Relaxed structures: Pt4Tl2Bi3I3

Sheets with different numbers of (001) layers were taken from layered Pt4Tl2Bi3I3, stacked as in the bulk. Indices refer to the conventional cell of the ordered crystal (Cm). Each sheet stands free in vacuum, and its atoms and in-plane lattice relaxed.

Pt4Tl2Bi3I3 (Cm), relaxed in PBE+D3(BJ) (GPAW):
{"group": "Cm", "cell": {"a": 14.495, "b": 7.958, "c": 5.758, "beta": 91.69}, "sites": [["Bi", "2a", 0.3342, 0.5, 0.7635], ["Bi", "4b", 0.4123, 0.2501, 0.2456], ["I", "2a", 0.1709, 0, 0.2617], ["I", "4b", 0.083, 0.2562, 0.7415], ["Pt", "2a", 0.4992, 0, 0.0108], ["Pt", "2a", 0.4993, 0.5, 0.0071], ["Pt", "4b", 0.2502, 0.2465, 0.9942], ["Tl", "2a", 0.1687, 0.5, 0.2875], ["Tl", "2a", 0.3368, 0, 0.7066]]}

A sheet of Pt4Tl2Bi3I3 (Cm), 1 layer, relaxed in r2SCAN+D3(BJ) (VASP):
12
Lattice="8.1371 0.0065 0 -3.8005 6.8787 0 0 0 16.4731" pbc="T T F"
I 2.115 1.168 6.541
Tl 0.104 4.547 6.499
Bi 6.082 1.123 6.807
Bi 4.188 4.551 6.807
Pt 0.007 0.004 8.186
Pt 4.049 0.018 8.195
Pt 2.17 3.418 8.195
Pt 6.217 3.435 8.236
Bi 2.29 5.754 9.537
I 0.148 2.363 9.783
I -1.721 5.746 9.783
Tl 4.172 2.305 9.983

A sheet of Pt4Tl2Bi3I3 (Cm), 1 layer, relaxed in PBE+D3(BJ) (GPAW):
12
Lattice="8.1362 0.0179 0 -3.7905 6.8605 0 0 0 16.4731" pbc="T T F"
I 2.1 1.16 6.512
Tl 0.11 4.538 6.48
Bi 6.079 1.127 6.792
Bi 4.19 4.547 6.792
Pt 0.018 0.01 8.178
Pt 4.04 0.029 8.196
Pt 2.175 3.405 8.196
Pt 6.226 3.44 8.233
Bi 2.306 5.751 9.541
I 0.153 2.355 9.811
I -1.715 5.737 9.811
Tl 4.181 2.31 10.01

A sheet of Pt4Tl2Bi3I3 (Cm), 2 layers, relaxed in r2SCAN+D3(BJ) (VASP):
24
Lattice="8.1752 0.0066 0 -3.8183 6.9108 0 0 0 22.7654" pbc="T T F"
Tl 0.094 4.562 6.61
I 2.109 1.165 6.677
Bi 6.075 1.097 6.906
Bi 4.162 4.559 6.906
Pt 4.045 0.012 8.323
Pt 2.163 3.418 8.323
Pt 6.212 3.432 8.299
Pt 4.322 6.898 8.294
Bi 2.267 5.763 9.657
I 0.097 2.359 9.823
I -1.769 5.737 9.823
Tl 4.195 2.318 10.066
Tl 0.208 4.625 12.707
I 2.206 1.219 12.84
Bi 6.181 1.173 12.999
Bi 4.283 4.609 12.999
Pt 0.086 0.048 14.358
Pt 4.16 0.059 14.402
Pt -1.837 3.495 14.393
Pt 2.264 3.49 14.402
Bi 2.396 5.834 15.737
I 0.216 2.421 15.953
I -1.654 5.805 15.953
Tl 4.287 2.368 16.163

A sheet of Pt4Tl2Bi3I3 (Cm), 2 layers, relaxed in PBE+D3(BJ) (GPAW):
24
Lattice="8.1958 0.0198 0 -3.8167 6.9081 0 0 0 22.7654" pbc="T T F"
Tl 0.092 4.559 6.698
I 2.087 1.153 6.764
Bi 6.074 1.087 6.99
Bi 4.154 4.564 6.99
Pt 4.038 0.016 8.431
Pt 2.163 3.41 8.431
Pt 6.219 3.436 8.377
Pt 4.334 6.903 8.391
Bi 2.273 5.765 9.772
I 0.079 2.347 9.922
I -1.788 5.726 9.922
Tl 4.214 2.328 10.147
Tl 0.242 4.642 12.625
I 2.211 1.221 12.748
Bi 6.207 1.188 12.888
Bi 4.31 4.623 12.888
Pt 0.107 0.059 14.25
Pt 4.183 0.078 14.312
Pt -1.815 3.505 14.283
Pt 2.292 3.499 14.312
Bi 2.437 5.855 15.648
I 0.232 2.425 15.871
I -1.64 5.814 15.871
Tl 4.328 2.391 16.082
